Relaxed structures: LiMoOsAl

In LiMoOsAl, every Al atom was replaced by Ga or In. Each began in the structure of LiMoOsAl, and the atoms and the lattice relaxed within its symmetry.

LiMoOsAl (F-43m), relaxed in mBEEF (VASP):
{"group": "F-43m", "cell": {"a": 5.986}, "sites": [["Al", "4d", 0.25, 0.25, 0.75], ["Li", "4a", 0, 0, 0], ["Mo", "4c", 0.25, 0.25, 0.25], ["Os", "4b", 0, 0, 0.5]]}

LiMoOsAl (F-43m), relaxed in HSE12s (our DFT code):
{"group": "F-43m", "cell": {"a": 5.998}, "sites": [["Al", "4c", 0.25, 0.25, 0.25], ["Li", "4a", 0, 0, 0], ["Mo", "4d", 0.25, 0.25, 0.75], ["Os", "4b", 0, 0, 0.5]]}

LiMoOsAl (F-43m), relaxed in WC (SIESTA):
{"group": "F-43m", "cell": {"a": 6.042}, "sites": [["Al", "4c", 0.25, 0.25, 0.25], ["Li", "4a", 0, 0, 0], ["Mo", "4d", 0.25, 0.25, 0.75], ["Os", "4b", 0, 0, 0.5]]}

LiMoOsGa (F-43m), relaxed in PBEsol (our DFT code):
{"group": "F-43m", "cell": {"a": 6.007}, "sites": [["Ga", "4d", 0.25, 0.25, 0.75], ["Li", "4a", 0, 0, 0], ["Mo", "4c", 0.25, 0.25, 0.25], ["Os", "4b", 0, 0, 0.5]]}

LiMoOsGa (F-43m), relaxed in LDA (GPAW):
{"group": "F-43m", "cell": {"a": 5.965}, "sites": [["Ga", "4c", 0.25, 0.25, 0.25], ["Li", "4a", 0, 0, 0], ["Mo", "4d", 0.25, 0.25, 0.75], ["Os", "4b", 0, 0, 0.5]]}

LiMoOsGa (F-43m), relaxed in r2SCAN+SOC (our DFT code):
{"group": "F-43m", "cell": {"a": 6.034}, "sites": [["Ga", "4c", 0.25, 0.25, 0.25], ["Li", "4a", 0, 0, 0], ["Mo", "4d", 0.25, 0.25, 0.75], ["Os", "4b", 0, 0, 0.5]]}

LiMoOsGa (F-43m), relaxed in mBEEF (VASP):
{"group": "F-43m", "cell": {"a": 5.983}, "sites": [["Ga", "4c", 0.25, 0.25, 0.25], ["Li", "4a", 0, 0, 0], ["Mo", "4d", 0.25, 0.25, 0.75], ["Os", "4b", 0, 0, 0.5]]}

LiMoOsGa (F-43m), relaxed in HSE06 (our DFT code):
{"group": "F-43m", "cell": {"a": 6.011}, "sites": [["Ga", "4c", 0.25, 0.25, 0.25], ["Li", "4a", 0, 0, 0], ["Mo", "4d", 0.25, 0.25, 0.75], ["Os", "4b", 0, 0, 0.5]]}

LiMoOsIn (F-43m), relaxed in PBEsol (our DFT code):
{"group": "F-43m", "cell": {"a": 6.212}, "sites": [["In", "4d", 0.25, 0.25, 0.75], ["Li", "4a", 0, 0, 0], ["Mo", "4c", 0.25, 0.25, 0.25], ["Os", "4b", 0, 0, 0.5]]}

LiMoOsIn (F-43m), relaxed in LDA (GPAW):
{"group": "F-43m", "cell": {"a": 6.159}, "sites": [["In", "4c", 0.25, 0.25, 0.25], ["Li", "4a", 0, 0, 0], ["Mo", "4d", 0.25, 0.25, 0.75], ["Os", "4b", 0, 0, 0.5]]}

LiMoOsIn (F-43m), relaxed in r2SCAN+SOC (our DFT code):
{"group": "F-43m", "cell": {"a": 6.247}, "sites": [["In", "4c", 0.25, 0.25, 0.25], ["Li", "4a", 0, 0, 0], ["Mo", "4d", 0.25, 0.25, 0.75], ["Os", "4b", 0, 0, 0.5]]}

LiMoOsIn (F-43m), relaxed in mBEEF (VASP):
{"group": "F-43m", "cell": {"a": 6.191}, "sites": [["In", "4d", 0.25, 0.25, 0.75], ["Li", "4a", 0, 0, 0], ["Mo", "4c", 0.25, 0.25, 0.25], ["Os", "4b", 0, 0, 0.5]]}

LiMoOsIn (F-43m), relaxed in HSE12s (our DFT code):
{"group": "F-43m", "cell": {"a": 6.205}, "sites": [["In", "4d", 0.25, 0.25, 0.75], ["Li", "4a", 0, 0, 0], ["Mo", "4c", 0.25, 0.25, 0.25], ["Os", "4b", 0, 0, 0.5]]}

LiMoOsIn (F-43m), relaxed in HSE06 (our DFT code):
{"group": "F-43m", "cell": {"a": 6.217}, "sites": [["In", "4d", 0.25, 0.25, 0.75], ["Li", "4a", 0, 0, 0], ["Mo", "4c", 0.25, 0.25, 0.25], ["Os", "4b", 0, 0, 0.5]]}

LiMoOsIn (F-43m), relaxed in WC (SIESTA):
{"group": "F-43m", "cell": {"a": 6.246}, "sites": [["In", "4d", 0.25, 0.25, 0.75], ["Li", "4a", 0, 0, 0], ["Mo", "4c", 0.25, 0.25, 0.25], ["Os", "4b", 0, 0, 0.5]]}

LiMoOsGa (F-43m), held on the lattice of LiMoOsAl, relaxed in r2SCAN (our DFT code):
{"group": "F-43m", "cell": {"a": 6.039}, "sites": [["Ga", "4c", 0.25, 0.25, 0.25], ["Li", "4a", 0, 0, 0], ["Mo", "4d", 0.25, 0.25, 0.75], ["Os", "4b", 0, 0, 0.5]]}

LiMoOsGa (F-43m), held on the lattice of LiMoOsAl, relaxed in PBEsol (our DFT code):
{"group": "F-43m", "cell": {"a": 6.014}, "sites": [["Ga", "4c", 0.25, 0.25, 0.25], ["Li", "4a", 0, 0, 0], ["Mo", "4d", 0.25, 0.25, 0.75], ["Os", "4b", 0, 0, 0.5]]}

LiMoOsGa (F-43m), held on the lattice of LiMoOsAl, relaxed in LDA (GPAW):
{"group": "F-43m", "cell": {"a": 5.971}, "sites": [["Ga", "4c", 0.25, 0.25, 0.25], ["Li", "4a", 0, 0, 0], ["Mo", "4d", 0.25, 0.25, 0.75], ["Os", "4b", 0, 0, 0.5]]}

LiMoOsGa (F-43m), held on the lattice of LiMoOsAl, relaxed in r2SCAN+SOC (our DFT code):
{"group": "F-43m", "cell": {"a": 6.039}, "sites": [["Ga", "4d", 0.25, 0.25, 0.75], ["Li", "4a", 0, 0, 0], ["Mo", "4c", 0.25, 0.25, 0.25], ["Os", "4b", 0, 0, 0.5]]}

LiMoOsGa (F-43m), held on the lattice of LiMoOsAl, relaxed in mBEEF (VASP):
{"group": "F-43m", "cell": {"a": 5.986}, "sites": [["Ga", "4c", 0.25, 0.25, 0.25], ["Li", "4a", 0, 0, 0], ["Mo", "4d", 0.25, 0.25, 0.75], ["Os", "4b", 0, 0, 0.5]]}

LiMoOsGa (F-43m), held on the lattice of LiMoOsAl, relaxed in HSE06 (our DFT code):
{"group": "F-43m", "cell": {"a": 6.011}, "sites": [["Ga", "4d", 0.25, 0.25, 0.75], ["Li", "4a", 0, 0, 0], ["Mo", "4c", 0.25, 0.25, 0.25], ["Os", "4b", 0, 0, 0.5]]}
